MgGe2Br6 (P-3m1)

MgGe2Br6 was built from CdGe2I6 (P3m1; itself made from GeI2 by substitution) by replacing I by Br, then replacing Cd by Mg.

How was it computed?
The geometry is from rVV10 (our DFT code, 420 eV cutoff) under symmetry constraints. Single-point runs followed with the hybrid HSE06 (our DFT code) and rSCAN (VASP).

Computing times, on virtual CPUs of a shared Intel Xeon (Granite Rapids) server
Method | k-points | One run
rVV10 (our DFT code) | 7×7×1 | 38 s on 1 CPU
rSCAN (VASP) | 7×7×1 | not given
HSE06 (our DFT code) | 4×4×1 | 57 s on 1 CPU
One run is the wall time to compute the 9-atom cell from scratch, at fixed geometry with those k-points, plus any analysis of its bands, orbitals and charges, which differs between methods.

The formation energy's elemental references include the Br2 molecule. In rVV10, the valence edge lies off the points of symmetry and was only roughly located, which at times puts the hole mass 10% or more off. The geometry comes from the rVV10 functional, which tends to make lattice constants too large, by up to about 3%.

Where are the atoms?
The crystal is trigonal (P-3m1). Its primitive cell in extended XYZ format, in Å:
9
Lattice="3.9874 0 0 -1.9937 3.4532 0 0 0 18.9617" pbc="T T T"
Ge 0 0 0.052
Ge 1.994 1.151 12.589
Mg 0 2.302 6.321
Br 0 0 4.845
Br 0 0 14.27
Br 0 2.302 1.73
Br 1.994 1.151 17.333
Br 0 2.302 10.911
Br 1.994 1.151 7.796

Mg has 6 Br at 2.73 Å; Ge has 6 Br at 2.85 Å.

What does the calculation predict?
Property | Method and value
Band gap (eV) | rVV10 gives 2.21, HSE06 gives 3.10, rSCAN gives 2.62
Formation energy (eV/atom) | rVV10 gives −1.176
Volume per atom (Å³) | rVV10 gives 29.01
Bulk modulus (GPa) | rVV10 gives 21
Harmonic-mean electron mass (m_e) | rVV10 gives 0.349, rSCAN gives 0.401
Harmonic-mean hole mass (m_e) | rVV10 gives 1.76
Shear modulus (GPa) | rVV10 gives 10
Highest TO phonon at Γ (cm⁻¹) | rVV10 gives 289

In rVV10 the gap is nearly direct; the valence edge is mainly Br p; the conduction edge is mainly Ge p.

What is known of its stability?
At 0 K, rVV10 finds no imaginary vibration at the zone centre.